Relaxed structures: LaAg2Sn2

In LaAg2Sn2, every Sn atom was replaced by Al, Ga, Cd or Pb. Each began in the structure of LaAg2Sn2, and the atoms and the lattice relaxed within its symmetry.

LaAg2Sn2 (I4/mmm), relaxed in SG4 (VASP):
{"group": "I4/mmm", "cell": {"a": 4.504, "c": 11.707}, "sites": [["Ag", "4d", 0, 0.5, 0.25], ["La", "2a", 0, 0, 0], ["Sn", "4e", 0, 0, 0.3823]]}

LaAg2Al2 (I4/mmm), relaxed in SG4 (VASP):
{"group": "I4/mmm", "cell": {"a": 4.477, "c": 10.418}, "sites": [["Ag", "4d", 0, 0.5, 0.25], ["Al", "4e", 0, 0, 0.3776], ["La", "2a", 0, 0, 0]]}

LaAg2Ga2 (I4/mmm), relaxed in SG4 (VASP):
{"group": "I4/mmm", "cell": {"a": 4.434, "c": 10.369}, "sites": [["Ag", "4d", 0, 0.5, 0.25], ["Ga", "4e", 0, 0, 0.3827], ["La", "2a", 0, 0, 0]]}

LaAg2Cd2 (I4/mmm), unstable to distortion according to a learned potential, relaxed in PBEsol (VASP):
{"group": "I4/mmm", "cell": {"a": 4.354, "c": 12.26}, "sites": [["Ag", "4d", 0, 0.5, 0.25], ["Cd", "4e", 0, 0, 0.3872], ["La", "2a", 0, 0, 0]]}

LaAg2Cd2 (I4/mmm), unstable to distortion according to a learned potential, relaxed in SG4 (VASP):
{"group": "I4/mmm", "cell": {"a": 4.348, "c": 12.324}, "sites": [["Ag", "4d", 0, 0.5, 0.25], ["Cd", "4e", 0, 0, 0.3875], ["La", "2a", 0, 0, 0]]}

LaAg2Pb2 (I4/mmm), unstable to distortion according to a learned potential, relaxed in SG4 (VASP):
{"group": "I4/mmm", "cell": {"a": 4.555, "c": 12.303}, "sites": [["Ag", "4d", 0, 0.5, 0.25], ["La", "2a", 0, 0, 0], ["Pb", "4e", 0, 0, 0.3824]]}

LaAg2Cd2 (I4/mmm), held on the lattice of LaAg2Sn2, relaxed in r2SCAN (VASP):
{"group": "I4/mmm", "cell": {"a": 4.565, "c": 11.856}, "sites": [["Ag", "4d", 0, 0.5, 0.25], ["Cd", "4e", 0, 0, 0.3833], ["La", "2a", 0, 0, 0]]}

LaAg2Cd2 (I4/mmm), held on the lattice of LaAg2Sn2, relaxed in PBEsol (VASP):
{"group": "I4/mmm", "cell": {"a": 4.512, "c": 11.685}, "sites": [["Ag", "4d", 0, 0.5, 0.25], ["Cd", "4e", 0, 0, 0.3836], ["La", "2a", 0, 0, 0]]}

LaAg2Cd2 (I4/mmm), held on the lattice of LaAg2Sn2, relaxed in SG4 (VASP):
{"group": "I4/mmm", "cell": {"a": 4.504, "c": 11.707}, "sites": [["Ag", "4d", 0, 0.5, 0.25], ["Cd", "4e", 0, 0, 0.3839], ["La", "2a", 0, 0, 0]]}
